Computed properties of W3NbC4 (P-6m2)

W3NbC4 was built from W3MoC4 (P-6m2; itself made from WC by substitution) by replacing Mo by Nb.

Method
The geometry is from r2SCAN (our DFT code, 500 eV cutoff) under symmetry constraints. Values from PBEsol (our DFT code) follow a separate relaxation.

Computing times, on virtual CPUs of a shared AMD EPYC server
Method | k-points | One run
r2SCAN (our DFT code) | 16×16×4 | 72 s on 1 CPU
PBEsol (our DFT code) | 16×16×4 | 44 s on 1 CPU
revTPSS (VASP) | 16×16×4 | not given
mBEEF (VASP) | 16×16×4 | not given
HSE06 (our DFT code) | 13×13×3 | 44 s on 6 CPUs
HISS (our DFT code) | 13×13×3 | 32 s on 6 CPUs
One run is the wall time to compute the 8-atom cell from scratch, at fixed geometry with those k-points, plus any analysis of its bands, orbitals and charges, which differs between methods.

The formation energy's elemental references include diamond-cubic C. The resistivity is only the part that phonons cause in a perfect, ordered crystal, by the Boltzmann equation with harmonic phonons and no thermal expansion. In tests, half of 74 compounds measured 1.1 to 2 times r2SCAN's value, or 1.2 to 2.1 times PBEsol's, in part from their defects. A quarter measured more, carbides often several times as much, and a few about a third less than was computed. Spin-orbit coupling is left out, and can matter with W: in tests with Ta, W, Re, Ir and Pt, leaving it out put the resistivity 4 to 36% low. The mean over directions is the inverse of the mean conductivity, and is near a polycrystal's value.

Structure
The crystal is hexagonal (P-6m2). Its primitive cell in fractional coordinates:
a, b, c = 2.942, 2.942, 11.395 Å; α, β, γ = 90°, 90°, 120°
C 0.3333 0.6667 0.3768
C 0.3333 0.6667 0.6232
C 0.3333 0.6667 0.8676
C 0.3333 0.6667 0.1324
Nb 0 0 0
W 0 0 0.2515
W 0 0 0.5
W 0 0 0.7485

Stability
At 0 K, r2SCAN finds no imaginary vibration in a supercell of 400 atoms.

Properties
Property | Method and value
Formation energy (eV/atom) | r2SCAN gives −0.237, PBEsol gives −0.240
Volume per atom (Å³) | r2SCAN gives 10.68, PBEsol gives 10.52
Resistivity from phonons at 300 K (mean over directions), in μΩ cm | r2SCAN gives 26.0, PBEsol gives 22.4
Bulk modulus (GPa) | PBEsol gives 374

It has no band gap in r2SCAN, and the states at the Fermi level are mainly Nb d, W d and C p. It has none in HSE06 or HISS either.